Relaxed structures: CoFe

Films of CoFe with (001) faces were cut to different thicknesses. Each has the bulk's composition, and bare surfaces. Indices refer to the conventional cell of the ordered crystal (Imma). On the cubic axes of the simpler crystal in which Fe and Co aren't told apart, (001) is of the type {110}. The in-plane lattice was held at the bulk's, and all atoms relaxed.

The (001) surface of CoFe (Imma), 4.0 Å film, spin-polarized, relaxed in PBE (Quantum ESPRESSO):
4
Lattice="2.8332 0 0 0 4.0142 0 0 0 15.0136" pbc="T T F"
Fe 0 1.004 6.502
Co 1.417 3.011 6.61
Co 1.417 1.004 8.404
Fe 0 3.011 8.511

The (001) surface of CoFe (Imma), 8.1 Å film, spin-polarized, relaxed in PBE (Quantum ESPRESSO):
8
Lattice="2.8332 0 0 0 4.0142 0 0 0 19.0422" pbc="T T F"
Fe 0 1.004 6.47
Co 1.417 3.011 6.588
Co 1.417 1.004 8.493
Fe 0 3.011 8.495
Co 0 1.004 10.549
Fe 1.417 3.011 10.547
Co 0 3.011 12.454
Fe 1.417 1.004 12.573

The (001) surface of CoFe (Imma), 12.1 Å film, spin-polarized, relaxed in PBE (Quantum ESPRESSO):
12
Lattice="2.8332 0 0 0 4.0142 0 0 0 23.0708" pbc="T T F"
Fe 0 1.004 6.471
Co 1.417 3.011 6.589
Co 1.417 1.004 8.485
Fe 0 3.011 8.5
Co 0 1.004 10.537
Fe 1.417 3.011 10.534
Fe 1.417 1.004 12.537
Co 0 3.011 12.534
Fe 0 1.004 14.571
Co 1.417 3.011 14.586
Co 1.417 1.004 16.482
Fe 0 3.011 16.6

The (001) surface of CoFe (Imma), 16.1 Å film, spin-polarized, relaxed in PBE (Quantum ESPRESSO):
16
Lattice="2.8332 0 0 0 4.0142 0 0 0 27.0995" pbc="T T F"
Fe 0 1.004 6.463
Co 1.417 3.011 6.582
Co 1.417 1.004 8.48
Fe 0 3.011 8.491
Co 0 1.004 10.531
Fe 1.417 3.011 10.528
Fe 1.417 1.004 12.539
Co 0 3.011 12.524
Fe 0 1.004 14.56
Co 1.417 3.011 14.576
Co 1.417 1.004 16.568
Fe 0 3.011 16.572
Co 0 1.004 18.62
Fe 1.417 3.011 18.608
Co 0 3.011 20.517
Fe 1.417 1.004 20.636
